Relaxed structures: ZnCdTe2

Films of ZnCdTe2 with (110) faces were cut to different thicknesses. Each has the bulk's composition, and bare surfaces. The in-plane lattice was held at the bulk's, and all atoms relaxed.

The (110) surface of ZnCdTe2 (I-42d), 4.5 Å film, relaxed in PBEsol (Quantum ESPRESSO):
8
Lattice="7.671 -0.0003 0 -2.4945 7.2541 0 0 0 15.4386" pbc="T T F"
Te 0.309 2.636 6.24
Te 2.706 6.162 6.463
Zn 2.379 3.734 7.349
Cd 7.5 0.162 7.402
Cd 6.253 3.789 8.037
Zn 3.627 0.107 8.09
Te 3.953 2.535 8.975
Te -0.939 6.263 9.198

The (110) surface of ZnCdTe2 (I-42d), 6.7 Å film, relaxed in PBEsol (Quantum ESPRESSO):
12
Lattice="7.671 -0.0003 0 -2.4945 7.2541 0 0 0 17.6641" pbc="T T F"
Te 0.112 2.774 6.325
Te 2.504 6.265 6.519
Cd 7.451 0.146 7.109
Zn 2.362 3.751 7.099
Te 3.998 2.518 8.684
Cd -0.993 3.446 8.832
Zn 1.558 7.099 8.832
Te -0.988 6.282 8.98
Zn 7.48 0.174 10.565
Cd 2.379 3.787 10.555
Te 2.654 6.476 11.145
Te 0.001 2.619 11.339

The (110) surface of ZnCdTe2 (I-42d), 8.9 Å film, relaxed in PBEsol (Quantum ESPRESSO):
16
Lattice="7.671 -0.0003 0 -2.4945 7.2541 0 0 0 19.8897" pbc="T T F"
Te 0.131 2.786 6.277
Te 2.518 6.258 6.456
Cd 7.401 0.205 7.189
Zn 2.317 3.787 7.213
Cd -1.095 3.548 8.664
Zn 1.464 7.153 8.667
Te 3.927 2.559 8.818
Te -1.04 6.345 9.04
Te 2.795 6.345 10.849
Te 0.092 2.56 11.072
Cd 2.74 3.548 11.225
Zn -2.371 7.153 11.223
Cd 3.565 0.206 12.701
Zn 6.153 3.787 12.677
Te -1.317 6.258 13.434
Te 3.966 2.786 13.613
